Relaxed structures: InGaP2

In InGaP2, a fraction x of the P atoms was replaced by Sb. Every composition used one cell of 12 atoms with 6 of these sites, and the atoms and the lattice relaxed.

InGaP2 (Cm), relaxed in r2SCAN:
{"group": "Cm", "cell": {"a": 14.951, "b": 3.993, "c": 9.557, "beta": 105.71}, "sites": [["Ga", "2a", 0.0503, 0.5, 0.1128], ["Ga", "2a", 0.3911, 0.5, 0.7785], ["Ga", "2a", 0.4473, 0.5, 0.3894], ["In", "2a", 0.1062, 0.5, 0.7245], ["In", "2a", 0.2249, 0, 0.4426], ["In", "2a", 0.279, 0, 0.0557], ["P", "2a", 0.0921, 0, 0.5608], ["P", "2a", 0.1426, 0, 0.1702], ["P", "2a", 0.2689, 0.5, 0.8921], ["P", "2a", 0.332, 0.5, 0.5199], ["P", "2a", 0.4358, 0, 0.2465], ["P", "2a", 0.4797, 0, 0.8569]]}

InGaP2 (Cm), relaxed in HISS:
{"group": "Cm", "cell": {"a": 14.856, "b": 3.971, "c": 9.504, "beta": 105.67}, "sites": [["Ga", "2a", 0.0506, 0.5, 0.1127], ["Ga", "2a", 0.391, 0.5, 0.7785], ["Ga", "2a", 0.4472, 0.5, 0.3892], ["In", "2a", 0.1065, 0.5, 0.7242], ["In", "2a", 0.2248, 0, 0.4429], ["In", "2a", 0.279, 0, 0.0557], ["P", "2a", 0.0922, 0, 0.5612], ["P", "2a", 0.1431, 0, 0.1709], ["P", "2a", 0.2687, 0.5, 0.8928], ["P", "2a", 0.3314, 0.5, 0.5196], ["P", "2a", 0.4356, 0, 0.246], ["P", "2a", 0.48, 0, 0.8564]]}

In3Ga3Sb2P4 (Cm), relaxed in r2SCAN:
{"group": "Cm", "cell": {"a": 15.594, "b": 4.15, "c": 9.836, "beta": 105.61}, "sites": [["Ga", "2a", 0.0359, 0.5, 0.1085], ["Ga", "2a", 0.3917, 0.5, 0.7746], ["Ga", "2a", 0.4401, 0.5, 0.3796], ["In", "2a", 0.1078, 0.5, 0.7518], ["In", "2a", 0.2387, 0, 0.4518], ["In", "2a", 0.2858, 0, 0.0418], ["P", "2a", 0.2734, 0.5, 0.8889], ["P", "2a", 0.3368, 0.5, 0.5212], ["P", "2a", 0.4289, 0, 0.2433], ["P", "2a", 0.4739, 0, 0.8576], ["Sb", "2a", 0.0944, 0, 0.5658], ["Sb", "2a", 0.1425, 0, 0.1651]]}

In3Ga3Sb2P4 (Cm), relaxed in PBEsol:
{"group": "Cm", "cell": {"a": 15.516, "b": 4.132, "c": 9.793, "beta": 105.63}, "sites": [["Ga", "2a", 0.0357, 0.5, 0.1092], ["Ga", "2a", 0.392, 0.5, 0.7742], ["Ga", "2a", 0.4401, 0.5, 0.379], ["In", "2a", 0.1076, 0.5, 0.7525], ["In", "2a", 0.239, 0, 0.4518], ["In", "2a", 0.2859, 0, 0.0412], ["P", "2a", 0.2733, 0.5, 0.8883], ["P", "2a", 0.3369, 0.5, 0.521], ["P", "2a", 0.4285, 0, 0.2436], ["P", "2a", 0.4737, 0, 0.8581], ["Sb", "2a", 0.0946, 0, 0.5659], ["Sb", "2a", 0.1427, 0, 0.165]]}

InGaSbP (Cm), relaxed in r2SCAN:
{"group": "Cm", "cell": {"a": 15.918, "b": 4.214, "c": 10.052, "beta": 105.98}, "sites": [["Ga", "2a", 0.0412, 0.5, 0.0999], ["Ga", "2a", 0.4031, 0.5, 0.783], ["Ga", "2a", 0.4546, 0.5, 0.3765], ["In", "2a", 0.0975, 0.5, 0.7178], ["In", "2a", 0.2135, 0, 0.4594], ["In", "2a", 0.2891, 0, 0.0731], ["P", "2a", 0.084, 0, 0.5644], ["P", "2a", 0.4419, 0, 0.2439], ["P", "2a", 0.4817, 0, 0.8545], ["Sb", "2a", 0.1411, 0, 0.1728], ["Sb", "2a", 0.2702, 0.5, 0.8905], ["Sb", "2a", 0.3322, 0.5, 0.5143]]}

InGaSbP (Cm), relaxed in PBEsol:
{"group": "Cm", "cell": {"a": 15.838, "b": 4.194, "c": 10.006, "beta": 105.98}, "sites": [["Ga", "2a", 0.0413, 0.5, 0.0997], ["Ga", "2a", 0.4035, 0.5, 0.7823], ["Ga", "2a", 0.4547, 0.5, 0.3752], ["In", "2a", 0.0972, 0.5, 0.7182], ["In", "2a", 0.2133, 0, 0.4611], ["In", "2a", 0.2891, 0, 0.0732], ["P", "2a", 0.0836, 0, 0.5651], ["P", "2a", 0.442, 0, 0.2436], ["P", "2a", 0.4814, 0, 0.8544], ["Sb", "2a", 0.1415, 0, 0.1739], ["Sb", "2a", 0.2701, 0.5, 0.8899], ["Sb", "2a", 0.3323, 0.5, 0.5133]]}

InGaSbP (Cm), relaxed in HISS:
{"group": "Cm", "cell": {"a": 15.8, "b": 4.183, "c": 9.995, "beta": 105.91}, "sites": [["Ga", "2a", 0.0415, 0.5, 0.0999], ["Ga", "2a", 0.403, 0.5, 0.7832], ["Ga", "2a", 0.4544, 0.5, 0.3766], ["In", "2a", 0.0978, 0.5, 0.7173], ["In", "2a", 0.2136, 0, 0.4591], ["In", "2a", 0.2888, 0, 0.0729], ["P", "2a", 0.0844, 0, 0.5644], ["P", "2a", 0.4413, 0, 0.2434], ["P", "2a", 0.482, 0, 0.854], ["Sb", "2a", 0.1414, 0, 0.1734], ["Sb", "2a", 0.2699, 0.5, 0.8911], ["Sb", "2a", 0.3319, 0.5, 0.5147]]}

In3Ga3Sb5P (Cm), relaxed in r2SCAN:
{"group": "Cm", "cell": {"a": 16.451, "b": 4.385, "c": 10.475, "beta": 106.02}, "sites": [["Ga", "2a", 0.0464, 0.5, 0.0914], ["Ga", "2a", 0.4018, 0.5, 0.7866], ["Ga", "2a", 0.4475, 0.5, 0.3855], ["In", "2a", 0.1, 0.5, 0.7374], ["In", "2a", 0.2225, 0, 0.4468], ["In", "2a", 0.2788, 0, 0.0564], ["P", "2a", 0.4804, 0, 0.8559], ["Sb", "2a", 0.0907, 0, 0.5705], ["Sb", "2a", 0.1412, 0, 0.1665], ["Sb", "2a", 0.2706, 0.5, 0.8916], ["Sb", "2a", 0.3328, 0.5, 0.5214], ["Sb", "2a", 0.4373, 0, 0.2398]]}

In3Ga3Sb5P (Cm), relaxed in PBEsol:
{"group": "Cm", "cell": {"a": 16.356, "b": 4.364, "c": 10.426, "beta": 106.0}, "sites": [["Ga", "2a", 0.0465, 0.5, 0.091], ["Ga", "2a", 0.4027, 0.5, 0.7867], ["Ga", "2a", 0.4474, 0.5, 0.385], ["In", "2a", 0.0998, 0.5, 0.7382], ["In", "2a", 0.2225, 0, 0.4473], ["In", "2a", 0.2786, 0, 0.0562], ["P", "2a", 0.4799, 0, 0.8557], ["Sb", "2a", 0.0906, 0, 0.571], ["Sb", "2a", 0.1412, 0, 0.1672], ["Sb", "2a", 0.2706, 0.5, 0.8909], ["Sb", "2a", 0.3328, 0.5, 0.5216], ["Sb", "2a", 0.4373, 0, 0.2393]]}

InGaSb2 (Cm), relaxed in r2SCAN:
{"group": "Cm", "cell": {"a": 16.697, "b": 4.465, "c": 10.685, "beta": 105.82}, "sites": [["Ga", "2a", 0.0509, 0.5, 0.1132], ["Ga", "2a", 0.3911, 0.5, 0.7777], ["Ga", "2a", 0.4469, 0.5, 0.3892], ["In", "2a", 0.1069, 0.5, 0.7247], ["In", "2a", 0.2243, 0, 0.4425], ["In", "2a", 0.2787, 0, 0.0555], ["Sb", "2a", 0.0931, 0, 0.5628], ["Sb", "2a", 0.1443, 0, 0.1716], ["Sb", "2a", 0.2685, 0.5, 0.8937], ["Sb", "2a", 0.3298, 0.5, 0.5182], ["Sb", "2a", 0.4347, 0, 0.245], ["Sb", "2a", 0.4808, 0, 0.8558]]}

InGaSb2 (Cm), relaxed in HISS:
{"group": "Cm", "cell": {"a": 16.573, "b": 4.433, "c": 10.609, "beta": 105.79}, "sites": [["Ga", "2a", 0.0512, 0.5, 0.1129], ["Ga", "2a", 0.391, 0.5, 0.778], ["Ga", "2a", 0.4467, 0.5, 0.389], ["In", "2a", 0.1071, 0.5, 0.7243], ["In", "2a", 0.2243, 0, 0.443], ["In", "2a", 0.2786, 0, 0.0555], ["Sb", "2a", 0.0931, 0, 0.5629], ["Sb", "2a", 0.1446, 0, 0.1722], ["Sb", "2a", 0.2682, 0.5, 0.8943], ["Sb", "2a", 0.3294, 0.5, 0.5183], ["Sb", "2a", 0.4346, 0, 0.2445], ["Sb", "2a", 0.481, 0, 0.8552]]}
